Crystal record: AuS2TaO7 (Cmcm)

AuS2TaO7 was built from AgSe2TaO7 (Cmcm) by replacing Se by S, then replacing Ag by Au.

r2SCAN+D3(BJ): meta-GGA DFT (VASP), gave the structure
G0W0@PBE: many-body GW (VASP), at the r2SCAN+D3(BJ) geometry
rev-vdW-DF2: plane-wave DFT (VASP), relaxed for itself

Computing times, on virtual CPUs of a shared AMD EPYC server
Method | k-points | One run
r2SCAN+D3(BJ) (VASP) | 4×4×3 | 3.6 min on 8 CPUs
rev-vdW-DF2 (VASP) | 4×4×3 | 2.8 min on 4 CPUs
r2SCAN (VASP) | 4×4×3 | 4.1 min on 8 CPUs
HSE06+D3(BJ) (VASP) | 2×2×2 | 6.6 min on 16 CPUs
DD-r2SCANH (VASP) | 2×2×2 | 6.2 min on 16 CPUs
G0W0@PBE (VASP) | 2×2×2 | 27 min on 16 CPUs
evGW@r2SCAN (VASP) | 2×2×2 | 32 min on 16 CPUs
One run is the wall time to compute the 22-atom cell from scratch, at fixed geometry with those k-points, plus any analysis of its bands, orbitals and charges, which differs between methods. One run of DD-r2SCANH (VASP) leaves out the run for its permittivity.

A machine-learned potential finds that this structure, once disturbed, distorts and gains at least 23 meV per atom. The G0W0@PBE gap is rough, as its basis and k-mesh aren't fully converged. The formation energy's elemental references include the S8 molecule. Optical values are for the mean permittivity over polarisations, from direct transitions, broadened by 0.1 eV or more, and lack excitons, local fields and phonons. They have a k-mesh of their own (6×6×4), which can leave them a few per cent off. For G0W0@PBE they come from the transitions of r2SCAN+D3(BJ), all moved by the difference between the direct gaps, which can jump by a few tenths of an eV where that gap changes its k-point or its bands. The onset of absorption is not the band gap. In tests on known crystals, it was typically 23% too low in PBEsol and 8% too low in r2SCAN.

Orthorhombic, Cmcm (No. 63), with a = 10.492 Å, b = 7.987 Å, c = 7.165 Å
O 4c (0, 0.589, 1/4), 8g (0.1447, 0.077, 1/4), 16h (0.1348, 0.338, 0.079)
S 8g (0.2007, 0.251, 1/4)
Au 4a (0, 0, 0)
Ta 4b (0, 1/2, 0)

Band gap (eV): r2SCAN+D3(BJ) gives 1.68, G0W0@PBE gives 3.12, rev-vdW-DF2 gives 1.35
Formation energy (eV/atom): r2SCAN+D3(BJ) gives −1.539, rev-vdW-DF2 gives −1.513
Volume per atom (Å³): r2SCAN+D3(BJ) gives 13.65, rev-vdW-DF2 gives 13.89
Onset of strong absorption (10 per μm), in eV: r2SCAN+D3(BJ) gives 3.95, G0W0@PBE gives 4.94, rev-vdW-DF2 gives 3.49

In r2SCAN+D3(BJ) the gap is nearly direct; the valence edge is mainly Au d and O p; the conduction edge is mainly Ta d and Au s. evGW@r2SCAN tends to overestimate gaps. The self-consistent evGW@r2SCAN in the program VASP gives a band gap of 4.04 eV.

At 0 K, the machine-learned potential MACE-MPA-0+D3(BJ) finds it unstable, with imaginary vibration at the zone centre (down to 103i cm⁻¹).